Computed properties of LaIrAs2 (R-3m)

The starting structure is a calculated one from the Alexandria database (agm003169744).

Structure relaxed by r2SCAN in our DFT code. Also run on that structure: the hybrid HSE06 (VASP). Relaxed separately: PBEsol (our DFT code) and the machine-learned potential PET-OMat-S.

Computing times, on virtual CPUs of a shared AMD EPYC server
Method | k-points | One run
r2SCAN (our DFT code) | 11×11×11 | 58 s on 1 CPU
r2SCAN (VASP) | 11×11×11 | not given
PBEsol (our DFT code) | 11×11×11 | 25 s on 1 CPU
r2SCAN+SOC (our DFT code) | 11×11×11 | 1.8 min on 1 CPU
HSE06 (VASP) | 10×10×10 | not given
PET-OMat-S | n/a | under 1 s on 1 CPU
One run is the wall time to compute the 4-atom cell from scratch, at fixed geometry with those k-points, plus any analysis of its bands, orbitals and charges, which differs between methods. HSE06 (VASP) takes its exact exchange from every second k-point along each axis.

Spin-orbit coupling is left out of the properties listed below, though the crystal holds Ir. HSE06 tends to make a metal's bands too wide and its moments too large, so a GGA is often nearer to measurement. The density of states is a broadened average over interpolated bands, and can be 20% or more from the value at the Fermi level itself.

The crystal is trigonal (R-3m). Its primitive cell in fractional coordinates:
a, b, c = 4.073, 4.073, 6.204 Å; α, β, γ = 109.16°, 109.16°, 60°
As 0.2266 0.2266 0.6798
As 0.7734 0.7734 0.3202
La 0 0 0
Ir 0.5 0.5 0.5

Band gap (eV): r2SCAN gives 0.09, HSE06 gives 0.00, PBEsol gives 0.00
Formation energy (eV/atom): r2SCAN gives −1.054, PBEsol gives −0.939, PET-OMat-S gives −0.911
Volume per atom (Å³): r2SCAN gives 20.62, PBEsol gives 19.96, PET-OMat-S gives 20.83
Bulk modulus (GPa): PBEsol gives 126, PET-OMat-S gives 115
Density of states at E_F (states/eV per atom): HSE06 gives 0.03, PBEsol gives 0.07
Shear modulus (GPa): PBEsol gives 65, PET-OMat-S gives 50
Debye temperature from elasticity (K): PBEsol gives 312, PET-OMat-S gives 276
Highest phonon at Γ (cm⁻¹): PBEsol gives 220, PET-OMat-S gives 207

The r2SCAN gap is so narrow that the bands may be crossed or inverted.

At 0 K, PBEsol finds no imaginary vibration at the zone centre.